Relaxed structures: YAg7Al5

One point defect at a time was put into YAg7Al5: Ag-on-Al antisite (site 3 of 3); Ag vacancy (next to 5 Ag, 5 Al and 2 Y); Al-on-Ag antisite (next to 5 Ag, 5 Al and 2 Y). The perfect cell has 26 atoms. Its lattice was held, and the atoms relaxed.

A neutral Ag-on-Al antisite (site 3 of 3) in YAg7Al5 (C2), 26-atom cell, relaxed in r2SCAN:
26
Lattice="-2.685 -4.6344 -4.5683 -2.685 -4.6344 4.5683 -8.0206 4.6147 4.5683" pbc="T T T"
Ag -5.398 -6.077 -0.042
Ag -5.358 -3.204 -0.047
Ag -2.692 -1.891 0.047
Ag -8 -1.891 0.103
Ag -8.038 -4.638 1.393
Ag -2.689 -4.605 1.376
Al -2.672 0 2.042
Al -8.009 0.001 2.059
Al -6.7 -6.914 2.301
Al -3.999 -6.885 2.298
Al -12.047 -2.356 2.302
Al -9.38 -2.351 2.304
Al -6.69 -2.369 2.324
Al -4.022 -2.38 2.294
Ag -6.679 2.23 2.319
Ag -10.691 -4.634 2.548
Ag -5.358 -4.638 2.529
Ag -5.25 -0.098 3.104
Ag -10.682 0.001 3.072
Ag -8.013 -1.435 4.506
Y -8.042 -4.656 4.554
Y -13.383 -4.644 4.573
Ag -10.771 -2.718 4.571
Ag -5.371 -2.749 4.636
Ag -8.115 1.413 4.6
Al -6.749 -2.294 6.876

A neutral Ag-on-Al antisite (site 3 of 3) in YAg7Al5 (C2), 26-atom cell, relaxed in PBEsol:
26
Lattice="-2.6677 -4.608 -4.5299 -2.6677 -4.608 4.5299 -7.9623 4.5844 4.5299" pbc="T T T"
Ag -5.368 -6.035 -0.041
Ag -5.318 -3.193 -0.048
Ag -2.672 -1.888 0.048
Ag -7.946 -1.888 0.108
Ag -2.666 -4.58 1.346
Ag -7.989 -4.616 1.374
Al -7.946 0.002 2.039
Al -2.651 0 2.018
Al -6.656 -6.866 2.283
Al -3.962 -6.828 2.286
Al -11.965 -2.358 2.284
Al -9.315 -2.351 2.287
Al -6.646 -2.368 2.308
Al -3.994 -2.38 2.275
Ag -6.631 2.215 2.303
Ag -10.622 -4.611 2.54
Ag -5.323 -4.613 2.515
Ag -10.603 0 3.036
Ag -5.211 -0.103 3.079
Y -13.284 -4.624 4.519
Y -7.991 -4.628 4.513
Ag -10.698 -2.692 4.534
Ag -7.969 -1.426 4.471
Ag -5.336 -2.728 4.599
Ag -8.047 1.396 4.566
Al -6.711 -2.278 6.819

A neutral Ag vacancy (next to 5 Ag, 5 Al and 2 Y) in YAg7Al5 (C2), 26-atom cell, relaxed in r2SCAN:
25
Lattice="-2.685 -4.6344 -4.5683 -2.685 -4.6344 4.5683 -8.0206 4.6147 4.5683" pbc="T T T"
Al -3.99 -2.277 -2.169
Al -1.371 -2.289 -2.184
Ag -2.706 -4.636 -1.492
Ag -5.37 -6.074 -0.025
Ag -5.346 -3.215 -0.033
Y -5.344 -0.005 0.012
Ag -8.023 -1.918 0.059
Ag -8.007 -4.647 1.41
Ag -2.721 -4.613 1.382
Al -8.042 -0.019 2.046
Al -2.662 -0.002 2.008
Al -4.004 -2.346 2.203
Al -1.371 -2.342 2.176
Al -9.369 -6.908 2.312
Al -9.395 -2.382 2.3
Al -6.667 -2.378 2.313
Ag -10.733 -4.645 2.529
Ag -5.352 -4.677 2.637
Ag -5.324 -0.012 3.093
Ag -8.05 -1.47 4.529
Ag -8.009 1.418 4.523
Y -2.693 -4.636 4.56
Ag -10.764 -2.718 4.616
Ag -5.317 -2.71 4.635
Al -9.377 -2.301 6.866

A neutral Ag vacancy (next to 5 Ag, 5 Al and 2 Y) in YAg7Al5 (C2), 26-atom cell, relaxed in PBEsol:
25
Lattice="-2.6677 -4.608 -4.5299 -2.6677 -4.608 4.5299 -7.9623 4.5844 4.5299" pbc="T T T"
Al -3.964 -2.255 -2.125
Al -1.362 -2.268 -2.139
Ag -2.696 -4.616 -1.485
Ag -5.333 -6.036 -0.018
Ag -5.321 -3.212 -0.03
Ag -7.966 -1.916 0.062
Ag -7.947 -4.622 1.388
Ag -2.712 -4.594 1.355
Al -7.986 -0.02 2.023
Al -2.643 -0.006 1.962
Al -1.364 -2.338 2.138
Al -3.978 -2.34 2.171
Al -9.305 -6.862 2.292
Al -9.328 -2.383 2.287
Al -6.622 -2.377 2.301
Ag -10.661 -4.622 2.517
Ag -5.315 -4.648 2.64
Ag -5.28 -0.013 3.065
Y -7.983 -4.611 4.536
Y -2.667 -4.605 4.511
Ag -7.999 -1.458 4.492
Ag -7.93 1.393 4.486
Ag -10.698 -2.698 4.58
Ag -5.272 -2.673 4.599
Al -9.31 -2.283 6.805

A neutral Al-on-Ag antisite (next to 5 Ag, 5 Al and 2 Y) in YAg7Al5 (C2), 26-atom cell, relaxed in r2SCAN:
26
Lattice="-2.685 -4.6344 -4.5683 -2.685 -4.6344 4.5683 -8.0206 4.6147 4.5683" pbc="T T T"
Al -6.704 -2.288 -2.245
Ag -2.67 -4.592 -1.477
Ag -5.374 -6.04 -0.042
Ag -5.244 -3.172 -0.031
Al -2.677 -1.991 0.026
Y -5.329 -0.026 0.018
Y -0.021 -0.007 0.013
Ag -8.031 -1.957 0.056
Ag -8.033 -4.648 1.408
Ag -2.691 -4.585 1.382
Al -8.023 -0.025 2.028
Al -2.682 -0.01 2.041
Al -6.701 -6.912 2.239
Al -4.024 -6.903 2.227
Al -12.038 -2.359 2.343
Al -9.378 -2.38 2.294
Al -6.692 -2.399 2.305
Al -4.028 -2.366 2.351
Ag -10.718 -4.655 2.55
Ag -5.357 -4.68 2.636
Ag -5.369 -0.012 3.08
Ag -8.036 -1.438 4.519
Ag -8.13 1.45 4.518
Ag -10.682 -2.746 4.616
Ag -5.387 -2.713 4.63
Al -9.369 -2.288 6.881

A neutral Al-on-Ag antisite (next to 5 Ag, 5 Al and 2 Y) in YAg7Al5 (C2), 26-atom cell, relaxed in PBEsol:
26
Lattice="-2.6677 -4.608 -4.5299 -2.6677 -4.608 4.5299 -7.9623 4.5844 4.5299" pbc="T T T"
Ag -2.649 -4.568 -1.468
Ag -5.343 -5.993 -0.04
Ag -5.207 -3.153 -0.028
Al -2.658 -1.989 0.025
Y -5.296 -0.026 0.01
Y -0.016 -0.004 0.007
Ag -7.976 -1.955 0.058
Ag -7.979 -4.626 1.38
Ag -2.673 -4.56 1.361
Al -7.964 -0.03 2.007
Al -2.666 -0.008 2.032
Al -6.656 -6.866 2.212
Al -3.999 -6.86 2.199
Al -9.324 -6.872 2.307
Al -11.955 -2.355 2.333
Al -9.311 -2.381 2.274
Al -6.647 -2.4 2.285
Al -4.002 -2.36 2.341
Ag -10.647 -4.63 2.539
Ag -5.319 -4.658 2.621
Ag -5.334 -0.016 3.054
Ag -7.977 -1.424 4.482
Ag -8.07 1.435 4.482
Ag -10.6 -2.726 4.579
Ag -5.357 -2.704 4.593
Al -9.304 -2.27 6.826
